Relaxed structures: Sc4C3

In Sc4C3, a fraction x of the C atoms was replaced by Si. Every composition used one cell of 14 atoms with 6 of these sites, and the atoms and the lattice relaxed.

Sc4C3 (I-43d), relaxed in SG4 (VASP):
{"group": "I-43d", "cell": {"a": 7.136}, "sites": [["C", "12b", 0, 0.25, 0.875], ["Sc", "16c", 0.0517, 0.4483, 0.5517]]}

Sc4C3 (I-43d), relaxed in B3LYP (our DFT code):
{"group": "I-43d", "cell": {"a": 7.262}, "sites": [["C", "12b", 0, 0.25, 0.875], ["Sc", "16c", 0.0457, 0.4543, 0.5457]]}

Sc8SiC5 (I-4), relaxed in PBEsol (our DFT code):
{"group": "I-4", "cell": {"a": 7.348, "c": 7.292}, "sites": [["C", "2d", 0, 0.5, 0.75], ["C", "8g", 0.1122, 0.746, 0.1241], ["Sc", "8g", 0.0426, 0.7981, 0.8267], ["Sc", "8g", 0.059, 0.6765, 0.4196], ["Si", "2b", 0, 0, 0.5]]}

Sc8SiC5 (I-4), relaxed in HSE06 (our DFT code):
{"group": "I-4", "cell": {"a": 7.466, "c": 7.557}, "sites": [["C", "2d", 0, 0.5, 0.75], ["C", "8g", 0.0687, 0.7467, 0.1247], ["Sc", "8g", 0.025, 0.7987, 0.8356], ["Sc", "8g", 0.0351, 0.6792, 0.4106], ["Si", "2b", 0, 0, 0.5]]}

Sc8Si3C3 (C2), relaxed in PBEsol (our DFT code):
{"group": "C2", "cell": {"a": 10.623, "b": 7.549, "c": 7.629, "beta": 130.7}, "sites": [["C", "2a", 0, 0.0722, 0], ["C", "4c", 0.1856, 0.7539, 0.9422], ["Sc", "4c", 0.0652, 0.0505, 0.7719], ["Sc", "4c", 0.0907, 0.4737, 0.9002], ["Sc", "4c", 0.1755, 0.8177, 0.2171], ["Sc", "4c", 0.2323, 0.681, 0.7063], ["Si", "2b", 0, 0.3758, 0.5], ["Si", "4c", 0.245, 0.4993, 0.3888]]}

Sc8Si3C3 (C2), relaxed in SG4 (VASP):
{"group": "C2", "cell": {"a": 10.595, "b": 7.555, "c": 7.624, "beta": 130.63}, "sites": [["C", "2a", 0, 0.0757, 0], ["C", "4c", 0.1823, 0.7538, 0.94], ["Sc", "4c", 0.0656, 0.0517, 0.772], ["Sc", "4c", 0.0902, 0.4715, 0.9002], ["Sc", "4c", 0.1738, 0.8175, 0.2174], ["Sc", "4c", 0.2294, 0.6811, 0.7034], ["Si", "2b", 0, 0.3739, 0.5], ["Si", "4c", 0.2456, 0.4995, 0.3895]]}

Sc8Si3C3 (C2), relaxed in HSE06 (our DFT code):
{"group": "C2", "cell": {"a": 10.878, "b": 7.659, "c": 7.71, "beta": 131.44}, "sites": [["C", "2a", 0, 0.0599, 0], ["C", "4c", 0.1927, 0.7518, 0.9451], ["Sc", "4c", 0.0612, 0.0489, 0.7703], ["Sc", "4c", 0.0904, 0.4791, 0.8965], ["Sc", "4c", 0.1836, 0.8163, 0.2185], ["Sc", "4c", 0.236, 0.6825, 0.7093], ["Si", "2b", 0, 0.3848, 0.5], ["Si", "4c", 0.2434, 0.499, 0.3838]]}

Sc8Si3C3 (C2), relaxed in B3LYP (our DFT code):
{"group": "C2", "cell": {"a": 11.115, "b": 7.732, "c": 7.839, "beta": 132.12}, "sites": [["C", "2a", 0, 0.0473, 0], ["C", "4c", 0.203, 0.7516, 0.9513], ["Sc", "4c", 0.0589, 0.042, 0.771], ["Sc", "4c", 0.0902, 0.4859, 0.8931], ["Sc", "4c", 0.1924, 0.815, 0.2196], ["Sc", "4c", 0.2446, 0.6834, 0.7187], ["Si", "2b", 0, 0.3985, 0.5], ["Si", "4c", 0.242, 0.4992, 0.38]]}

Sc8Si5C (I-4), relaxed in PBEsol (our DFT code):
{"group": "I-4", "cell": {"a": 7.868, "c": 8.141}, "sites": [["C", "2b", 0, 0, 0.5], ["Sc", "8g", 0.0634, 0.7132, 0.5492], ["Sc", "8g", 0.0714, 0.8219, 0.1953], ["Si", "2c", 0, 0.5, 0.25], ["Si", "8g", 0.1177, 0.747, 0.8754]]}

Sc8Si5C (I-4), relaxed in HSE06 (our DFT code):
{"group": "I-4", "cell": {"a": 7.94, "c": 8.259}, "sites": [["C", "2b", 0, 0, 0.5], ["Sc", "8g", 0.0604, 0.7142, 0.5488], ["Sc", "8g", 0.072, 0.8196, 0.1903], ["Si", "2c", 0, 0.5, 0.25], ["Si", "8g", 0.1193, 0.7478, 0.873]]}

Sc4Si3 (I-43d), relaxed in SG4 (VASP):
{"group": "I-43d", "cell": {"a": 8.101}, "sites": [["Sc", "16c", 0.0699, 0.4301, 0.5699], ["Si", "12b", 0, 0.25, 0.875]]}
